Tetragonal CdSn2S3 from first principles

CdSn2S3 was modelled from CdSn2Te3 (I4/mmm) by replacing Te by S.

Method
VASP relaxed the cell in r2SCAN, with PBE PAW potentials (S, Cd, Sn_d), a 450 eV cutoff, Gaussian smearing of 0.1 eV. A copy was also relaxed with PBEsol (VASP) and the machine-learned potential MACE-MPA-0.

Computing times, on virtual CPUs of a shared AMD EPYC server
Method | k-points | One run
r2SCAN (VASP) | 10×10×10 | not given
r2SCAN (GPAW) | 10×10×10 | 31 min on 8 CPUs
PBEsol (VASP) | 10×10×10 | not given
HSE06 (VASP) | 8×8×8 | not given
MACE-MPA-0 | n/a | under 1 s on 1 CPU
One run is the wall time to compute the 6-atom cell from scratch, at fixed geometry with those k-points, plus any analysis of its bands, orbitals and charges, which differs between methods. HSE06 (VASP) takes its exact exchange from every second k-point along each axis.

A machine-learned potential finds that this structure, once disturbed, distorts and gains at least 11 meV per atom. The formation energy's elemental references include the S8 molecule. The density of states is a broadened average over interpolated bands, and can be 20% or more from the value at the Fermi level itself.

Properties
Method | Formation energy (eV/atom) | Volume per atom (Å³) | Density of states at E_F (states/eV per atom)
r2SCAN | −0.493 | 23.67 | 0.04
PBEsol | −0.469 | 22.61 | 0.07
MACE-MPA-0 | −0.430 | 24.44 | n/a

It has no band gap in r2SCAN, and the states at the Fermi level are mainly S p and Sn s. It has none in HSE06 either.

Stability
At 0 K, MACE-MPA-0 finds it unstable against strain.

Structure
The crystal is tetragonal (I4/mmm). Its primitive cell in POSCAR format:
CdSn2S3
1.0
0 -4.0733 0
-4.0733 0 0
2.0366 -2.0366 -8.5608
Cd Sn S
1 2 3
Direct
0 0 0
0.342 0.658 0.3161
0.658 0.342 0.6839
0.5 0.5 0
0.1521 0.8479 0.6958
0.8479 0.1521 0.3042